Computed properties of WMoS6 (P4/mmm)

This crystal was built from WMoO6 (P4/mmm; itself made from WO3 by substitution) by replacing O by S.

We optimised the atoms and lattice with plane-wave PBEsol in VASP, keeping the symmetry. For comparison we relaxed it with the machine-learned potential PET-MAD-S 1.6.

Computing times, on virtual CPUs of a shared server
Method | k-points | One run
PBEsol (VASP) | 9×9×4 | 2.5 min on 2 CPUs
r2SCAN (VASP) | 9×9×4 | 5.1 min on 2 CPUs
PET-MAD-S 1.6 | n/a | under 1 s on 1 CPU
One run is the wall time to compute the 8-atom cell from scratch, at fixed geometry with those k-points, plus any analysis of its bands, orbitals and charges, which differs between methods.

A machine-learned potential finds that this structure, once disturbed, distorts and gains at least 304 meV per atom. The density of states is a broadened average over interpolated bands, and can be 20% or more from the value at the Fermi level itself. The formation energy's elemental references include the S8 molecule.

The crystal is tetragonal, P4/mmm (No. 123), with a = 4.634 Å, c = 9.274 Å. Its sites are S 2f (0, 1/2, 0), 2g (0, 0, 0.249), 2e (0, 1/2, 1/2); Mo 1b (0, 0, 1/2); W 1a (0, 0, 0).

At 0 K, PET-MAD-S 1.6 finds it unstable, with imaginary vibration at the zone centre (down to 31i cm⁻¹).

Property | PBEsol | PET-MAD-S 1.6
Formation energy (eV/atom) | −0.025 | n/a
Volume per atom (Å³) | 24.89 | 25.35
Bulk modulus (GPa) | n/a | 111
Density of states at E_F (states/eV per atom) | 0.62 | n/a

It has no band gap in PBEsol, and the states at the Fermi level are mainly S p. With 11×11×6 k-points in place of 9×9×4, PBEsol gives a density of states at E_F of 0.67 states/eV per atom. Local-orbital LDA in the program SIESTA disagrees on the formation energy, giving −0.215 eV/atom.